Relaxed structures: Mg2AsI

The amount of Te in strained Mg2AsI was varied, by putting it in place of one I atom in cells of 72, 36 and 16 atoms. In each cell the atoms and the lattice normal to the strained plane relaxed.

Mg2AsI (P3m1), under -0.75% of biaxial strain in the (0001) plane (on the ordered crystal's own axes), relaxed in PBEsol:
{"group": "P3m1", "cell": {"a": 4.39, "c": 7.413}, "sites": [["As", "1a", 0, 0, 0.9008], ["I", "1c", "2/3", "1/3", 0.3681], ["Mg", "1a", 0, 0, 0.5678], ["Mg", "1c", "2/3", "1/3", 0.915]]}

Te substituting for I in Mg2AsI (P3m1), under -0.75% of biaxial strain in the (0001) plane (on the ordered crystal's own axes), 11.1% Te, relaxed in PBEsol:
{"group": "R3m", "cell": {"a": 13.169, "c": 22.269}, "sites": [["As", "9b", 0.1105, 0.5553, 0.5903], ["As", "9b", 0.1105, 0.2211, 0.2564], ["As", "9b", 0.1109, 0.5555, 0.2571], ["I", "3a", 0, 0, 0.4339], ["I", "3a", 0, 0, 0.766], ["I", "18c", 0.0008, 0.3351, 0.0991], ["Mg", "3a", 0, 0, 0.235], ["Mg", "3a", 0, 0, 0.5835], ["Mg", "3a", 0, 0, 0.9146], ["Mg", "9b", 0.1028, 0.2057, 0.0356], ["Mg", "9b", 0.1088, 0.5544, 0.3685], ["Mg", "9b", 0.1104, 0.2209, 0.3674], ["Mg", "18c", 0.0006, 0.3338, 0.9149], ["Te", "3a", 0, 0, 0.1017]]}

Te substituting for I in Mg2AsI (P3m1), under -0.75% of biaxial strain in the (0001) plane (on the ordered crystal's own axes), 25% Te, relaxed in PBEsol:
16
Lattice="-2.1981 3.7996 -7.438 2.1915 -3.8034 -7.438 -4.3896 -7.603 -0.0038" pbc="T T T"
I -4.412 -5.082 -12.145
I -2.205 -1.253 -12.127
Mg -4.246 -7.682 -10.77
Mg -2.215 -3.813 -10.78
As -4.398 -7.582 -8.27
As -2.211 -3.811 -8.291
Mg -0.001 -5.064 -7.953
Mg -2.191 -1.271 -7.953
Mg -2.21 -8.879 -7.918
Mg -4.389 -5.068 -7.673
Te -4.379 -5.063 -4.751
I -2.185 -1.282 -4.689
Mg -4.383 -7.437 -3.332
Mg -2.343 -3.887 -3.291
As -4.372 -7.619 -0.832
As -2.194 -3.801 -0.784
